Relaxed structures: Ir2P

The outermost plane of Ir on both faces of a (111) film of Ir2P was replaced by Co, Ni or Ru. The film has 9 atoms in its cell. They relaxed, at the in-plane lattice that an earlier step gave it.

A (111) film of Ir2P, about 10 Å thick, relaxed in PBE (Quantum ESPRESSO):
9
Lattice="3.9513 0 0 -1.9757 3.422 0 0 0 21.0689" pbc="T T F"
Ir 0 0 6.607
P 0 2.281 7.31
Ir 1.976 1.141 8.14
Ir 0 2.281 9.716
P 1.976 1.141 10.534
Ir 0 0 11.353
Ir 1.976 1.141 12.929
P 0 0 13.759
Ir 0 2.281 14.462

A (111) film of Ir2P, about 10 Å thick, with Co for the outermost Ir, spin-polarized, relaxed in PBE (Quantum ESPRESSO):
9
Lattice="3.9513 0 0 -1.9757 3.422 0 0 0 20.8618" pbc="T T F"
Co 0 0 6.743
P 0 2.281 7.239
Ir 1.976 1.141 7.977
Ir 0 2.281 9.622
P 1.976 1.141 10.431
Ir 0 0 11.24
Ir 1.976 1.141 12.885
P 0 0 13.623
Co 0 2.281 14.119

A (111) film of Ir2P, about 10 Å thick, with Ni for the outermost Ir, relaxed in PBE (Quantum ESPRESSO):
9
Lattice="3.9513 0 0 -1.9757 3.422 0 0 0 20.8618" pbc="T T F"
Ni 0 0 6.767
P 0 2.281 7.243
Ir 1.976 1.141 7.984
Ir 0 2.281 9.617
P 1.976 1.141 10.431
Ir 0 0 11.245
Ir 1.976 1.141 12.878
P 0 0 13.619
Ni 0 2.281 14.095

A (111) film of Ir2P, about 10 Å thick, with Ru for the outermost Ir, relaxed in PBE (Quantum ESPRESSO):
9
Lattice="3.9513 0 0 -1.9757 3.422 0 0 0 20.8618" pbc="T T F"
Ru 0 0 6.48
P 0 2.281 7.212
Ir 1.976 1.141 8.037
Ir 0 2.281 9.634
P 1.976 1.141 10.431
Ir 0 0 11.228
Ir 1.976 1.141 12.825
P 0 0 13.65
Ru 0 2.281 14.382
